Orthorhombic CdAl11 from first principles

CdAl11 was derived from GaAl11 (Amm2; itself made from Al by substitution) by replacing Ga by Cd.

Structure relaxed by PBEsol in the program GPAW. Relaxed separately: the machine-learned potential PET-OMat-S.

Computing times, on virtual CPUs of a shared server
Method | k-points | One run
PBEsol (GPAW) | 11×11×4 | 11 min on 8 CPUs
r2SCAN (VASP) | 11×11×4 | not given
PET-OMat-S | n/a | under 1 s on 1 CPU
One run is the wall time to compute the 12-atom cell from scratch, at fixed geometry with those k-points, plus any analysis of its bands, orbitals and charges, which differs between methods.

The density of states is a broadened average over interpolated bands, and can be 20% or more from the value at the Fermi level itself. The k-mesh alone can make changes of about 3% in the density of states, so its trend here is hardly resolved.

The crystal is orthorhombic, Amm2 (No. 38), with a = 9.509 Å, b = 2.859 Å, c = 14.811 Å. Its sites are Al 4c (0.250, 0, 0.0001), 2a (0, 0, 0.1077), 2b (1/2, 0, 0.5545), 4c (0.253, 0, 0.6647), 2b (1/2, 0, 0.2213), 4c (0.259, 0, 0.3345), 2a (0, 0, 0.4485), 2b (1/2, 0, 0.8901); Cd 2a (0, 0, 0.7791).

Method | Formation energy (eV/atom) | Volume per atom (Å³) | Bulk modulus (GPa) | Density of states within 0.4 eV of E_F (states/eV per atom)
PBEsol | 0.037 | 16.78 | n/a | 0.38
PET-OMat-S | 0.057 | 17.17 | 70 | n/a

It has no band gap in PBEsol, and the states at the Fermi level are mainly Al p and Al s.

At 0 K, PET-OMat-S finds no imaginary vibration in a supercell of 48 atoms. In PBEsol it is unstable against its elements.